Relaxed structures: Mo2S3Te

In Mo2S3Te, one Te atom in 4 was replaced by As, Sb or Bi. All runs used one cell of 24 atoms, in which the atoms and the lattice relaxed.

As substituting for Te in Mo2S3Te (P3m1), 1 in 4, spin-polarized, relaxed in PBE+D3(BJ) (GPAW):
{"group": "P3m1", "cell": {"a": 6.423, "c": 12.356}, "sites": [["As", "1a", 0, 0, 0.8777], ["Mo", "1a", 0, 0, 0.2577], ["Mo", "1c", "2/3", "1/3", 0.7305], ["Mo", "3d", 0.0003, 0.5002, 0.2575], ["Mo", "3d", 0.1646, 0.3291, 0.7306], ["S", "1a", 0, 0, 0.6084], ["S", "1c", "2/3", "1/3", 0.1327], ["S", "1c", "2/3", "1/3", 0.3824], ["S", "3d", 0.1662, 0.3324, 0.1321], ["S", "3d", 0.1668, 0.3335, 0.3825], ["S", "3d", 0.5002, 0.0005, 0.6109], ["Te", "3d", 0.0007, 0.5003, 0.89]]}

Sb substituting for Te in Mo2S3Te (P3m1), 1 in 4, spin-polarized, relaxed in PBE+D3(BJ) (GPAW):
{"group": "P3m1", "cell": {"a": 6.424, "c": 12.494}, "sites": [["Mo", "1a", 0, 0, 0.2572], ["Mo", "1c", "2/3", "1/3", 0.7295], ["Mo", "3d", 0, 0.5, 0.2575], ["Mo", "3d", 0.1649, 0.3297, 0.729], ["S", "1a", 0, 0, 0.6077], ["S", "1c", "2/3", "1/3", 0.1336], ["S", "1c", "2/3", "1/3", 0.3812], ["S", "3d", 0.0005, 0.5003, 0.6092], ["S", "3d", 0.1666, 0.3332, 0.3812], ["S", "3d", 0.1669, 0.3337, 0.1336], ["Sb", "1a", 0, 0, 0.8976], ["Te", "3d", 0.0006, 0.5003, 0.8873]]}

Bi substituting for Te in Mo2S3Te (P3m1), 1 in 4, relaxed in PBE+D3(BJ) (GPAW):
{"group": "P3m1", "cell": {"a": 6.433, "c": 12.54}, "sites": [["Bi", "1a", 0, 0, 0.9061], ["Mo", "1a", 0, 0, 0.2578], ["Mo", "1c", "2/3", "1/3", 0.7278], ["Mo", "3d", 0.1654, 0.3309, 0.7274], ["Mo", "3d", 0.5001, 0.0002, 0.2581], ["S", "1a", 0, 0, 0.6074], ["S", "1c", "2/3", "1/3", 0.1346], ["S", "1c", "2/3", "1/3", 0.3814], ["S", "3d", 0.0009, 0.5005, 0.608], ["S", "3d", 0.1665, 0.3331, 0.3812], ["S", "3d", 0.1672, 0.3343, 0.135], ["Te", "3d", 0.0006, 0.5003, 0.8854]]}
